FeAuNi2 (Pmma)

FeAuNi2 was derived from FePtNi2 (Pmma; itself made from Ni3Fe by substitution) by replacing Pt by Au.

The geometry is from PBEsol (Quantum ESPRESSO, 45 Ry cutoff) under symmetry constraints. Single-point runs followed with r2SCAN+rVV10 (VASP). Values from the machine-learned potential PET-OMat-S follow a separate relaxation.

Computing times, on virtual CPUs of a shared server
Method | k-points | One run
PBEsol (Quantum ESPRESSO) | 8×11×8 | 4.1 min on 16 CPUs
r2SCAN+rVV10 (VASP) | 8×11×8 | not given
PET-OMat-S | n/a | under 1 s on 1 CPU
One run is the wall time to compute the 8-atom cell from scratch, at fixed geometry with those k-points, plus any analysis of its bands, orbitals and charges, which differs between methods.

The density of states is a broadened average over interpolated bands, and can be 20% or more from the value at the Fermi level itself. The spins were started parallel, and another order may lie lower.

The crystal is orthorhombic (Pmma). Its primitive cell in extended XYZ format, in Å:
8
Lattice="5.2901 0 0 0 3.5549 0 0 0 5.295" pbc="T T T"
Fe 3.968 0 3.765
Fe 1.323 0 1.53
Ni 2.645 1.777 2.647
Ni 1.323 0 3.856
Ni 3.968 0 1.439
Ni 0 1.777 2.647
Au 2.645 1.777 0
Au 0 1.777 0

Formation energy (eV/atom): PBEsol gives 0.050, PET-OMat-S gives 0.044
Spin moment per atom (μB): PBEsol gives 1.10, r2SCAN+rVV10 gives 1.18
Volume per atom (Å³): PBEsol gives 12.45, PET-OMat-S gives 12.98
Bulk modulus (GPa): PET-OMat-S gives 159
Density of states at E_F (states/eV per atom): PBEsol gives 0.93, r2SCAN+rVV10 gives 0.68

It has no band gap in PBEsol, and the states at the Fermi level are mainly Fe d and Ni d.

At 0 K, PET-OMat-S finds no imaginary vibration in a supercell of 64 atoms. In PBEsol it is unstable against its elements.